Relaxed structures: In2S2Se

Films of In2S2Se with (001) faces were cut to different thicknesses. Each has the bulk's composition, and bare surfaces. Indices refer to the conventional cell of the ordered crystal (C2/c). On the hexagonal axes of the simpler crystal in which S and Se aren't told apart, (001) is of the type {0001}. The in-plane lattice was held at the bulk's, and all atoms relaxed.

In2S2Se (C2/c), relaxed in PBEsol:
{"group": "C2/c", "cell": {"a": 11.611, "b": 6.664, "c": 7.206, "beta": 124.12}, "sites": [["In", "8f", 0.1096, 0.241, 0.0661], ["S", "8f", 0.1474, 0.103, 0.7505], ["Se", "4e", 0, 0.4479, 0.25]]}

The (001) surface of In2S2Se (C2/c), 6.0 Å film, relaxed in HSE06:
10
Lattice="6.6784 0 0 -3.3392 5.8157 0 0 0 18.1777" pbc="T T F"
Se 2.897 1.248 7.362
In -1.685 4.878 7.44
S -0.465 2.809 7.523
S 2.591 4.914 7.532
In 5.039 1.036 9.087
In 1.639 3.013 9.091
S 0.748 4.951 10.646
S 0.465 1.241 10.655
In -1.654 4.987 10.738
Se 3.781 2.801 10.816

The (001) surface of In2S2Se (C2/c), 6.0 Å film, relaxed in PBEsol:
10
Lattice="6.6645 0 0 -3.3322 5.8053 0 0 0 18.1777" pbc="T T F"
Se 2.885 1.238 7.375
S -0.454 2.782 7.503
In -1.693 4.849 7.493
S 2.562 4.903 7.513
In 5.033 1.032 9.087
In 1.632 3.01 9.091
S 0.454 1.26 10.674
S 0.771 4.944 10.665
In -1.639 4.999 10.684
Se 3.779 2.804 10.803

The (001) surface of In2S2Se (C2/c), 6.0 Å film, relaxed in r2SCAN:
10
Lattice="6.6943 0 0 -3.3472 5.8256 0 0 0 18.1777" pbc="T T F"
Se 2.903 1.251 7.358
S -0.465 2.814 7.516
In -1.691 4.888 7.458
S 2.594 4.925 7.524
In 5.051 1.039 9.087
In 1.643 3.018 9.09
S 0.465 1.243 10.662
In -1.656 4.994 10.72
S 0.753 4.957 10.654
Se 3.791 2.806 10.82

The (001) surface of In2S2Se (C2/c), 8.9 Å film, relaxed in HSE06:
15
Lattice="6.6784 0 0 -3.3392 5.8157 0 0 0 21.1608" pbc="T T F"
Se 2.831 0.431 7.365
S -0.58 2.304 7.444
S 2.699 4.323 7.527
In -1.652 4.243 8.537
In 1.651 2.346 8.661
In 5.104 0.434 8.832
S 0.459 1.134 10.558
Se 3.845 3.037 10.58
S 0.459 4.94 10.603
In -1.574 5.64 12.329
In 1.651 3.729 12.5
In 5.027 1.831 12.624
S 2.699 1.751 13.634
S -0.58 3.771 13.717
Se 2.831 5.643 13.796

The (001) surface of In2S2Se (C2/c), 8.9 Å film, relaxed in PBEsol:
15
Lattice="6.6645 0 0 -3.3322 5.8053 0 0 0 21.1608" pbc="T T F"
Se 2.823 0.559 7.391
S -0.566 2.414 7.458
S 2.712 4.432 7.553
In -1.628 4.349 8.585
In 1.637 2.469 8.715
In 5.082 0.548 8.854
S 0.435 1.156 10.595
Se 3.827 3.032 10.58
S 0.435 4.907 10.566
In -1.582 5.515 12.307
In 1.637 3.594 12.445
In 5.036 1.714 12.576
S 2.712 1.631 13.608
S -0.566 3.649 13.702
Se 2.823 5.504 13.77

The (001) surface of In2S2Se (C2/c), 8.9 Å film, relaxed in r2SCAN:
15
Lattice="6.6943 0 0 -3.3472 5.8256 0 0 0 21.1608" pbc="T T F"
Se 2.829 0.516 7.364
S -0.572 2.391 7.452
S 2.722 4.403 7.525
In -1.647 4.331 8.563
In 1.652 2.431 8.686
In 5.105 0.503 8.821
S 0.453 1.139 10.577
Se 3.846 3.042 10.58
S 0.453 4.946 10.584
In -1.59 5.581 12.34
In 1.652 3.653 12.474
In 5.047 1.754 12.598
S 2.722 1.681 13.636
S -0.572 3.694 13.709
Se 2.829 5.569 13.797

The (001) surface of In2S2Se (C2/c), 11.9 Å film, relaxed in HSE06:
20
Lattice="6.6784 0 0 -3.3392 5.8157 0 0 0 24.144" pbc="T T F"
Se 2.788 0.471 7.285
S -0.813 2.372 7.414
S 2.567 4.501 7.668
In 1.473 2.381 8.373
In -1.771 4.356 8.589
In 4.905 0.641 9.024
S 0.631 1.088 10.47
S 0.303 4.75 10.461
Se 4.001 2.89 10.741
In 1.589 3.027 11.954
In -1.589 5.072 12.19
Se 2.678 5.209 13.403
S 2.708 1.195 13.674
S -0.303 3.349 13.683
In 5.113 1.642 15.12
In 1.771 3.743 15.555
In -1.473 5.718 15.771
S 4.112 3.598 16.476
S 0.813 5.727 16.73
Se 0.551 1.812 16.859

The (001) surface of In2S2Se (C2/c), 11.9 Å film, relaxed in PBEsol:
20
Lattice="6.6645 0 0 -3.3322 5.8053 0 0 0 24.144" pbc="T T F"
Se 2.992 0.67 7.335
S -0.573 2.502 7.458
S 2.753 4.683 7.644
In 1.699 2.577 8.506
In -1.572 4.495 8.555
In 5.079 0.767 9.076
S 0.699 1.106 10.499
S 0.414 4.77 10.454
Se 3.972 2.923 10.669
In 1.583 3.034 12.048
In -1.583 5.051 12.096
Se 2.692 5.161 13.475
S 2.633 1.173 13.645
S -0.414 3.314 13.69
In 4.917 1.512 15.068
In 1.572 3.589 15.589
In -1.699 5.507 15.638
S 3.911 3.402 16.5
S 0.573 5.583 16.686
Se 0.34 1.609 16.809

The (001) surface of In2S2Se (C2/c), 11.9 Å film, relaxed in r2SCAN:
20
Lattice="6.6943 0 0 -3.3472 5.8256 0 0 0 24.144" pbc="T T F"
Se 2.869 0.564 7.288
S -0.729 2.449 7.412
S 2.649 4.593 7.64
In 1.555 2.475 8.398
In -1.703 4.438 8.572
In 4.987 0.704 9.03
S 0.66 1.097 10.471
S 0.35 4.778 10.455
Se 4.004 2.916 10.706
In 1.595 3.039 11.988
In -1.595 5.074 12.156
Se 2.69 5.196 13.438
S 2.688 1.19 13.673
S -0.35 3.334 13.689
In 5.054 1.583 15.114
In 1.703 3.674 15.572
In -1.555 5.637 15.746
S 4.046 3.52 16.504
S 0.729 5.663 16.732
Se 0.479 1.723 16.856

The (001) surface of In2S2Se (C2/c), 14.9 Å film, relaxed in HSE06:
25
Lattice="6.6784 0 0 -3.3392 5.8157 0 0 0 27.1272" pbc="T T F"
S -0.631 2.428 7.379
S 2.505 4.673 7.439
Se 2.82 0.664 7.501
In -1.863 4.383 8.188
In 1.54 2.672 8.647
In 5.055 0.742 9.058
Se 3.956 2.996 10.429
S 0.64 1.213 10.607
S 0.706 4.668 10.563
In -1.526 5.052 11.748
In 1.639 3.053 12.387
S 2.752 1.018 13.48
S -0.587 3.289 13.647
Se 3.04 5.062 13.564
In 4.978 1.255 14.74
In -1.526 5.072 15.379
S 3.979 3.095 16.52
S 0.706 5.455 16.564
Se 0.617 1.312 16.699
In 1.716 3.566 18.069
In 4.879 1.636 18.481
In -1.863 5.74 18.939
Se -0.519 3.644 19.626
S 2.708 1.88 19.749
S 2.505 5.451 19.688

The (001) surface of In2S2Se (C2/c), 14.9 Å film, relaxed in PBEsol:
25
Lattice="6.6645 0 0 -3.3322 5.8053 0 0 0 27.1272" pbc="T T F"
S -0.628 2.433 7.399
Se 2.83 0.67 7.521
S 2.512 4.684 7.451
In -1.848 4.388 8.247
In 1.546 2.681 8.674
In 5.059 0.743 9.087
Se 3.919 2.963 10.46
S 0.622 1.201 10.621
S 0.695 4.639 10.55
In -1.531 5.026 11.76
In 1.64 3.037 12.381
S 2.746 1.003 13.483
S -0.586 3.297 13.644
Se 3.024 5.053 13.564
In 4.972 1.263 14.746
In -1.531 5.079 15.367
S 3.954 3.099 16.506
S 0.695 5.467 16.577
Se 0.587 1.337 16.667
In 1.726 3.557 18.04
In 4.878 1.619 18.453
In -1.848 5.717 18.88
Se -0.502 3.63 19.606
S 2.704 1.868 19.728
S 2.512 5.421 19.676

The (001) surface of In2S2Se (C2/c), 14.9 Å film, relaxed in r2SCAN:
25
Lattice="6.6943 0 0 -3.3472 5.8256 0 0 0 27.1272" pbc="T T F"
S -0.626 2.453 7.365
S 2.526 4.69 7.416
Se 2.825 0.683 7.471
In -1.857 4.41 8.191
In 1.551 2.691 8.645
In 5.065 0.75 9.033
Se 3.954 2.99 10.43
S 0.697 4.68 10.541
S 0.636 1.201 10.594
In -1.538 5.048 11.761
In 1.647 3.049 12.361
S 2.766 1.02 13.485
S -0.582 3.295 13.643
Se 3.028 5.07 13.564
In 4.995 1.266 14.766
In -1.538 5.093 15.366
S 3.983 3.114 16.533
S 0.697 5.461 16.586
Se 0.607 1.325 16.697
In 1.718 3.566 18.094
In 4.898 1.624 18.482
In -1.857 5.73 18.936
Se -0.522 3.632 19.656
S 2.526 5.45 19.711
S 2.722 1.862 19.762
